Computed properties of ZrSnPtS6 (Cm)

The starting structure is that of SnS2 (P-3m1), with 1/3 of the Sn replaced by Pt and 1/3 of the Sn replaced by Zr in one ordered arrangement.

How was it computed?
Structure relaxed by r2SCAN+rVV10 in our DFT code. Also run on that structure: the hybrid HSE06 (our DFT code). Relaxed separately: rVV10 (our DFT code).

Computing times, on virtual CPUs of a shared AMD EPYC server
Method | k-points | One run
r2SCAN+rVV10 (our DFT code) | 7×5×7 | 1.8 min on 1 CPU
r2SCAN+rVV10 (VASP) | 7×5×7 | not given
rVV10 (our DFT code) | 7×5×7 | 92 s on 1 CPU
r2SCAN (VASP) | 7×5×7 | not given
MS-B86bl (VASP) | 7×5×7 | not given
HSE06 (our DFT code) | 4×3×4 | 2 min on 1 CPU
HSE03 (our DFT code) | 4×3×4 | 2.1 min on 1 CPU
One run is the wall time to compute the 9-atom cell from scratch, at fixed geometry with those k-points, plus any analysis of its bands, orbitals and charges, which differs between methods. Semilocal runs correct the energies, forces and stresses of HSE06 (our DFT code) and HSE03 (our DFT code) for a coarse k-mesh, and a single run's time leaves them out.

Spin-orbit coupling is left out of the properties listed below, though the crystal holds Pt. The formation energy's elemental references include the S8 molecule. The HSE06 k-mesh is coarse, which can put its gap about 0.05 eV off.

Where are the atoms?
Monoclinic, Cm (No. 8), with a = 18.283 Å, b = 3.627 Å, c = 5.832 Å, β = 90.7°
S 2a (0.4513, 0, 0.750), 2a (0.8938, 0, 0.271), 2a (0.7813, 0, 0.756), 2a (0.2206, 0, 0.252), 2a (0.1003, 0, 0.757), 2a (0.5456, 0, 0.214)
Zr 2a (0.3442, 0, 0.010)
Sn 2a (0.6673, 0, 0.996)
Pt 2a (0.9955, 0, 0.994)

Zr has 6 S at 2.49 to 2.68 Å; Sn has 6 S at 2.53 to 2.59 Å; Pt has 6 S at 2.38 to 2.48 Å.

What does the calculation predict?
Property | r2SCAN+rVV10 | HSE06 | rVV10
Band gap (eV) | 1.38 | 1.95 | 0.92
Formation energy (eV/atom) | −0.963 | n/a | −0.859
Volume per atom (Å³) | 21.48 | n/a | 21.91
Bulk modulus (GPa) | n/a | n/a | 39
Harmonic-mean electron mass (m_e) | 0.997 | 0.936 | 0.979
Harmonic-mean hole mass (m_e) | n/a | 0.82 | 0.61

In r2SCAN+rVV10 the gap is indirect; the valence edge is mainly S p; the conduction edge is mainly S p and Pt d.